EuWC2 (Pnma)

The starting structure is that of TmWC2 (Pnma), with Tm replaced by Eu.

VASP relaxed the atoms and the lattice in PBE+U, with PBE PAW potentials (C, Eu, W_sv), a 520 eV cutoff, Gaussian smearing of 0.1 eV, U = 6 eV on Eu f and 5×8×3 k-points along the computed cell's own vectors. The spins are collinear and spin–orbit coupling is left out, so no moment has an orbital part. An atom's moment is the part within a sphere round it, so the atoms' moments needn't add up to the cell's. In a test, a search of spin orders like the one below ended with antiparallel spins for three in four known antiferromagnets, and with parallel ones for seven in eight ferromagnets.

Computing times, on virtual CPUs of a shared server
Method | k-points | Work | Runs | Total CPU time
PBE+U (VASP) | 5×8×3 | 1 cell of 16 atoms, relaxed | 10 | 17 h
A total includes any relaxation, mostly from another method's geometry, and further runs for band edges, spin states, other properties or references, whose cells and meshes can differ.

The PBE+U formation energy is against the pure elements, each relaxed by the same method, and has no fitted corrections. In a test on known compounds, such values lay typically 0.05 eV per atom from measured enthalpies, and over 0.18 in one case of ten.

Property | Method and value
Net spin moment of the 16-atom cell | PBE+U gives 27.78 μB
Formation energy | PBE+U gives 0.108 eV/atom
Volume | PBE+U gives 14.72 Å³ per atom

In PBE+U the state given has parallel spins, and no gap or one of under 0.1 eV. Its spins started with sizes of 7 μB on Eu. The crystal was first relaxed from a start with parallel spins, and two other patterns of signs were then tried at that geometry. The first state is the one given. The nearest other had antiparallel spins that cancel, and lay 4 meV per atom of Eu above it. So small a difference leaves the true order open. The relaxation kept the symmetry of the atoms and their starting spins. Any distortions of under 0.02 Å were then averaged out.

As the formation energy is positive, the crystal is unstable against its elements in this method.

The crystal is orthorhombic (Pnma). Its 16-atom cell in fractional coordinates:
a, b, c = 5.82, 3.852, 10.508 Å; α, β, γ = 90°, 90°, 90°
C 0.1538 0.25 0.2532
C 0.6538 0.25 0.2468
C 0.8462 0.75 0.7468
C 0.3462 0.75 0.7532
C 0.6656 0.25 0.9469
C 0.1656 0.25 0.5531
C 0.3344 0.75 0.0531
C 0.8344 0.75 0.4469
Eu 0.0825 0.25 0.8603
Eu 0.5825 0.25 0.6397
Eu 0.9175 0.75 0.1397
Eu 0.4175 0.75 0.3603
W 0.4299 0.25 0.1103
W 0.9299 0.25 0.3897
W 0.5701 0.75 0.8897
W 0.0701 0.75 0.6103

Spin moments in μB, in the same order of atoms:
PBE+U: −0.04 −0.04 −0.04 −0.04 −0.04 −0.04 −0.04 −0.04 6.64 6.64 6.64 6.64 0.04 0.04 0.04 0.04